Trigonal Hf3ZrW2N6 from first principles

This crystal was modelled from Hf3ZrMo2N6 (R3; itself made from MoN by substitution) by replacing Mo by W.

Structure relaxed by r2SCAN in a DFT program. Relaxed separately: the machine-learned potential SevenNet-0.

Computing times, on virtual CPUs of a shared Intel Xeon (Granite Rapids) server
Method | k-points | One run
r2SCAN | 7×7×7 | 3.6 min on 2 CPUs
SevenNet-0 | n/a | under 1 s on 1 CPU
One run is the wall time to compute the 12-atom cell from scratch, at fixed geometry with those k-points, plus any analysis of its bands, orbitals and charges, which differs between methods.

The density of states is a broadened average over interpolated bands, and can be 20% or more from the value at the Fermi level itself.

data_Hf3ZrW2N6
_symmetry_space_group_name_H-M 'R3'
_symmetry_Int_Tables_number 146
_cell_length_a 5.192
_cell_length_b 5.192
_cell_length_c 17.457
_cell_angle_alpha 90
_cell_angle_beta 90
_cell_angle_gamma 120
loop_
_atom_site_label
_atom_site_fract_x
_atom_site_fract_y
_atom_site_fract_z
N1 0.3317 0.3275 0.0863
N2 0.3392 0.0029 0.2471
Zr1 0 0 0.3319
W1 0 0 0.1666
W2 0 0 0.8336
Hf1 0 0 0.0001
Hf2 0 0 0.668
Hf3 0 0 0.4998

At 0 K, SevenNet-0 finds no imaginary vibration in a supercell of 48 atoms.

Property | Method and value
Formation energy (eV/atom) | r2SCAN gives −1.064, SevenNet-0 gives −1.017
Volume per atom (Å³) | r2SCAN gives 11.32, SevenNet-0 gives 11.22
Bulk modulus (GPa) | SevenNet-0 gives 244
Density of states within 0.4 eV of E_F (states/eV per atom) | r2SCAN gives 0.37

It has no band gap in r2SCAN, and the states at the Fermi level are mainly W d and Hf d.